Relaxed structures: Zr3Pt2PdZn3

In Zr3Pt2PdZn3, every Pd atom was replaced by Li, Ru or Rh. Each began in the structure of Zr3Pt2PdZn3, and the atoms and the lattice relaxed within its symmetry.

Zr3Pt2PdZn3 (P-62m), relaxed in r2SCAN+SOC:
{"group": "P-62m", "cell": {"a": 7.169, "c": 3.499}, "sites": [["Pd", "1a", 0, 0, 0], ["Pt", "2d", "1/3", "2/3", 0.5], ["Zn", "3g", 0, 0.2639, 0.5], ["Zr", "3f", 0, 0.5977, 0]]}

Zr3Pt2LiZn3 (P-62m), relaxed in PBEsol:
{"group": "P-62m", "cell": {"a": 7.174, "c": 3.4}, "sites": [["Li", "1a", 0, 0, 0], ["Pt", "2d", "1/3", "2/3", 0.5], ["Zn", "3g", 0, 0.2542, 0.5], ["Zr", "3f", 0, 0.5877, 0]]}

Zr3Pt2LiZn3 (P-62m), relaxed in r2SCAN+SOC:
{"group": "P-62m", "cell": {"a": 7.21, "c": 3.437}, "sites": [["Li", "1a", 0, 0, 0], ["Pt", "2d", "1/3", "2/3", 0.5], ["Zn", "3g", 0, 0.2524, 0.5], ["Zr", "3f", 0, 0.5849, 0]]}

Zr3Pt2RuZn3 (P-62m), relaxed in PBEsol:
{"group": "P-62m", "cell": {"a": 7.249, "c": 3.298}, "sites": [["Pt", "2d", "1/3", "2/3", 0.5], ["Ru", "1a", 0, 0, 0], ["Zn", "3g", 0, 0.2787, 0.5], ["Zr", "3f", 0, 0.6217, 0]]}

Zr3Pt2RuZn3 (P-62m), relaxed in r2SCAN+SOC:
{"group": "P-62m", "cell": {"a": 7.234, "c": 3.389}, "sites": [["Pt", "2d", "1/3", "2/3", 0.5], ["Ru", "1a", 0, 0, 0], ["Zn", "3g", 0, 0.2748, 0.5], ["Zr", "3f", 0, 0.6173, 0]]}

Zr3Pt2RhZn3 (P-62m), relaxed in PBEsol:
{"group": "P-62m", "cell": {"a": 7.235, "c": 3.318}, "sites": [["Pt", "2d", "1/3", "2/3", 0.5], ["Rh", "1a", 0, 0, 0], ["Zn", "3g", 0, 0.2746, 0.5], ["Zr", "3f", 0, 0.6142, 0]]}

Zr3Pt2RhZn3 (P-62m), relaxed in r2SCAN+SOC:
{"group": "P-62m", "cell": {"a": 7.222, "c": 3.407}, "sites": [["Pt", "2d", "1/3", "2/3", 0.5], ["Rh", "1a", 0, 0, 0], ["Zn", "3g", 0, 0.2705, 0.5], ["Zr", "3f", 0, 0.6099, 0]]}

Zr3Pt2LiZn3 (P-62m), held on the lattice of Zr3Pt2PdZn3, relaxed in r2SCAN:
{"group": "P-62m", "cell": {"a": 7.178, "c": 3.496}, "sites": [["Li", "1a", 0, 0, 0], ["Pt", "2d", "1/3", "2/3", 0.5], ["Zn", "3g", 0, 0.2503, 0.5], ["Zr", "3f", 0, 0.5824, 0]]}

Zr3Pt2LiZn3 (P-62m), held on the lattice of Zr3Pt2PdZn3, relaxed in PBEsol:
{"group": "P-62m", "cell": {"a": 7.153, "c": 3.442}, "sites": [["Li", "1a", 0, 0, 0], ["Pt", "2d", "1/3", "2/3", 0.5], ["Zn", "3g", 0, 0.2529, 0.5], ["Zr", "3f", 0, 0.5857, 0]]}

Zr3Pt2LiZn3 (P-62m), held on the lattice of Zr3Pt2PdZn3, relaxed in r2SCAN+SOC:
{"group": "P-62m", "cell": {"a": 7.169, "c": 3.499}, "sites": [["Li", "1a", 0, 0, 0], ["Pt", "2d", "1/3", "2/3", 0.5], ["Zn", "3g", 0, 0.2502, 0.5], ["Zr", "3f", 0, 0.5819, 0]]}
